Relaxed structures: Hf3W3C5

Biaxial strain was applied to Hf3W3C5 in the (001) plane. Positive strain is tensile. Indices refer to the conventional cell of the ordered crystal (Cm). The atoms and the rest of the lattice relaxed, so that the only stress is the imposed one.

Hf3W3C5 (Cm), +0.5% biaxial strain in the (001) plane, relaxed in r2SCAN:
{"group": "Cm", "cell": {"a": 5.503, "b": 9.514, "c": 5.482, "beta": 109.73}, "sites": [["C", "2a", 0.4913, 0, 0.4862], ["C", "4b", 0.0032, 0.3354, 0.0116], ["C", "4b", 0.4978, 0.333, 0.4876], ["Hf", "2a", 0.2539, 0, 0.7318], ["Hf", "4b", 0.2463, 0.328, 0.7525], ["W", "2a", 0.2273, 0.5, 0.2625], ["W", "4b", 0.2665, 0.1788, 0.258]]}

Hf3W3C5 (Cm), +0.5% biaxial strain in the (001) plane, relaxed in PBEsol:
{"group": "Cm", "cell": {"a": 5.465, "b": 9.456, "c": 5.45, "beta": 109.67}, "sites": [["C", "2a", 0.0087, 0.5, 0.5137], ["C", "4b", 0.0022, 0.1666, 0.5125], ["C", "4b", 0.4964, 0.1648, 0.9882], ["Hf", "2a", 0.2451, 0.5, 0.2651], ["Hf", "4b", 0.2538, 0.1719, 0.2489], ["W", "2a", 0.2696, 0, 0.7374], ["W", "4b", 0.2359, 0.3222, 0.7424]]}

Hf3W3C5 (Cm), +1% biaxial strain in the (001) plane, relaxed in r2SCAN:
{"group": "Cm", "cell": {"a": 5.53, "b": 9.561, "c": 5.471, "beta": 109.88}, "sites": [["C", "2a", 0.009, 0.5, 0.5141], ["C", "4b", 0.002, 0.1668, 0.5125], ["C", "4b", 0.4968, 0.1646, 0.9883], ["Hf", "2a", 0.2462, 0.5, 0.2693], ["Hf", "4b", 0.254, 0.1722, 0.2474], ["W", "2a", 0.2739, 0, 0.7371], ["W", "4b", 0.2326, 0.3207, 0.7416]]}

Hf3W3C5 (Cm), +1% biaxial strain in the (001) plane, relaxed in PBEsol:
{"group": "Cm", "cell": {"a": 5.492, "b": 9.503, "c": 5.436, "beta": 109.83}, "sites": [["C", "2a", 0.491, 0, 0.4862], ["C", "4b", 0.0036, 0.3352, 0.012], ["C", "4b", 0.4979, 0.3337, 0.4874], ["Hf", "2a", 0.2551, 0, 0.7341], ["Hf", "4b", 0.2458, 0.3278, 0.7512], ["W", "2a", 0.2296, 0.5, 0.2631], ["W", "4b", 0.2648, 0.1781, 0.2578]]}

Hf3W3C5 (Cm), +1.5% biaxial strain in the (001) plane, relaxed in r2SCAN:
{"group": "Cm", "cell": {"a": 5.557, "b": 9.609, "c": 5.459, "beta": 110.03}, "sites": [["C", "2a", 0.4906, 0, 0.4856], ["C", "4b", 0.0033, 0.3353, 0.0119], ["C", "4b", 0.4981, 0.3335, 0.4873], ["Hf", "2a", 0.2538, 0, 0.7296], ["Hf", "4b", 0.2457, 0.3275, 0.7528], ["W", "2a", 0.2249, 0.5, 0.2634], ["W", "4b", 0.2683, 0.1799, 0.2587]]}

Hf3W3C5 (Cm), +1.5% biaxial strain in the (001) plane, relaxed in PBEsol:
{"group": "Cm", "cell": {"a": 5.519, "b": 9.55, "c": 5.425, "beta": 109.98}, "sites": [["C", "2a", 0.4907, 0, 0.486], ["C", "4b", 0.0036, 0.3352, 0.0121], ["C", "4b", 0.4981, 0.3339, 0.4872], ["Hf", "2a", 0.2551, 0, 0.7331], ["Hf", "4b", 0.2456, 0.3276, 0.7513], ["W", "2a", 0.2283, 0.5, 0.2636], ["W", "4b", 0.2657, 0.1788, 0.2581]]}

Hf3W3C5 (Cm), +1.5% biaxial strain in the (001) plane, other dimensions held, relaxed in r2SCAN:
{"group": "Cm", "cell": {"a": 5.557, "b": 9.609, "c": 5.504, "beta": 109.85}, "sites": [["C", "2a", 0.4908, 0, 0.4854], ["C", "4b", 0.0031, 0.3353, 0.0121], ["C", "4b", 0.498, 0.3334, 0.4874], ["Hf", "2a", 0.2535, 0, 0.7282], ["Hf", "4b", 0.2453, 0.3274, 0.7528], ["W", "2a", 0.2237, 0.5, 0.2633], ["W", "4b", 0.2696, 0.1807, 0.2592]]}

Hf3W3C5 (Cm), +1.5% biaxial strain in the (001) plane, other dimensions held, relaxed in PBEsol:
{"group": "Cm", "cell": {"a": 5.519, "b": 9.55, "c": 5.473, "beta": 109.8}, "sites": [["C", "2a", 0.4907, 0, 0.4858], ["C", "4b", 0.0036, 0.3351, 0.0123], ["C", "4b", 0.498, 0.3339, 0.4872], ["Hf", "2a", 0.255, 0, 0.732], ["Hf", "4b", 0.2452, 0.3274, 0.7511], ["W", "2a", 0.2272, 0.5, 0.2637], ["W", "4b", 0.2668, 0.1795, 0.2586]]}
